Relaxed structures: Ti4C3N

In Ti4C3N, one N atom in 4 was replaced by O or F. All runs used one cell of 32 atoms, in which the atoms and the lattice relaxed.

Ti4C3N (Pm-3m), relaxed in LAK (VASP):
{"group": "Pm-3m", "cell": {"a": 4.336}, "sites": [["C", "3c", 0, 0.5, 0.5], ["N", "1a", 0, 0, 0], ["Ti", "1b", 0.5, 0.5, 0.5], ["Ti", "3d", 0, 0, 0.5]]}

O substituting for N in Ti4C3N (Pm-3m), 1 in 4, relaxed in PBE (Quantum ESPRESSO):
{"group": "Im-3m", "cell": {"a": 8.622}, "sites": [["C", "24h", 0, 0.2494, 0.2494], ["N", "6b", 0, 0, 0.5], ["O", "2a", 0, 0, 0], ["Ti", "8c", 0.25, 0.25, 0.25], ["Ti", "12d", 0, 0.25, 0.5], ["Ti", "12e", 0, 0, 0.2563]]}

O substituting for N in Ti4C3N (Pm-3m), 1 in 4, relaxed in LAK (VASP):
{"group": "Im-3m", "cell": {"a": 8.677}, "sites": [["C", "24h", 0, 0.2493, 0.2493], ["N", "6b", 0, 0, 0.5], ["O", "2a", 0, 0, 0], ["Ti", "8c", 0.25, 0.25, 0.25], ["Ti", "12d", 0, 0.25, 0.5], ["Ti", "12e", 0, 0, 0.2565]]}

F substituting for N in Ti4C3N (Pm-3m), 1 in 4, relaxed in PBE (Quantum ESPRESSO):
{"group": "Im-3m", "cell": {"a": 8.656}, "sites": [["C", "24h", 0, 0.2483, 0.2483], ["F", "2a", 0, 0, 0], ["N", "6b", 0, 0, 0.5], ["Ti", "8c", 0.25, 0.25, 0.25], ["Ti", "12d", 0, 0.25, 0.5], ["Ti", "12e", 0, 0, 0.2676]]}

F substituting for N in Ti4C3N (Pm-3m), 1 in 4, relaxed in LAK (VASP):
{"group": "Im-3m", "cell": {"a": 8.708}, "sites": [["C", "24h", 0, 0.2481, 0.2481], ["F", "2a", 0, 0, 0], ["N", "6b", 0, 0, 0.5], ["Ti", "8c", 0.25, 0.25, 0.25], ["Ti", "12d", 0, 0.25, 0.5], ["Ti", "12e", 0, 0, 0.2673]]}
